SnPb3Te2Se2 (Cm)

This crystal was modelled from GeTe (R3m) by replacing 25% of the Ge by Sn in an ordered pattern, then replacing Ge by Pb, then making a 1 + 1 superlattice of Te and Se (10-10) planes ({211} on the underlying cubic axes).

PBEsol: plane-wave DFT (VASP), gave the structure
PET-OMAD-S: machine-learned potential, relaxed for itself

Computing times, on virtual CPUs of a shared Intel Xeon server
Method | k-points | One run
PBEsol (VASP) | 4×4×4 | 96 s on 1 CPU
PET-OMAD-S | n/a | under 1 s on 1 CPU
One run is the wall time to compute the 8-atom cell from scratch, at fixed geometry with those k-points, plus any analysis of its bands, orbitals and charges, which differs between methods.

The relaxed crystal lies within 0.1 Å of the higher symmetry P4mm. In a test of crystals so near a higher symmetry, about one in twenty had stopped over 1 meV per atom short of its minimum.

The crystal is monoclinic (Cm). Its primitive cell in JSON:
{"lattice_angstrom": [[-3.6532, 0.0, 5.1643], [-3.602, -4.4088, -2.5453], [3.602, -4.4088, 2.5453]], "species": ["Sn", "Pb", "Pb", "Pb", "Se", "Se", "Te", "Te"], "fractional": [[0.0224, 0.9888, 0.0112], [0.4857, 0.4905, 0.0074], [0.4857, 0.9926, 0.5095], [0.0193, 0.4891, 0.5109], [0.4849, 0.4885, 0.5115], [0.4634, 0.9891, 0.0109], [0.9773, 0.9887, 0.5114], [0.9773, 0.4886, 0.0113]]}

Sn has 2 Se at 2.79 to 3.54 and 4 Te at 3.13 Å.

Method | Formation energy (eV/atom) | Volume per atom (Å³)
PBEsol | −0.405 | 30.75
PET-OMAD-S | −0.408 | 30.86

It has no band gap in PBEsol. The tight-binding model GFN1-xTB disagrees on the volume per atom, giving 27.32 Å³.

At 0 K, PET-OMAD-S finds a vibration that is very soft or unstable.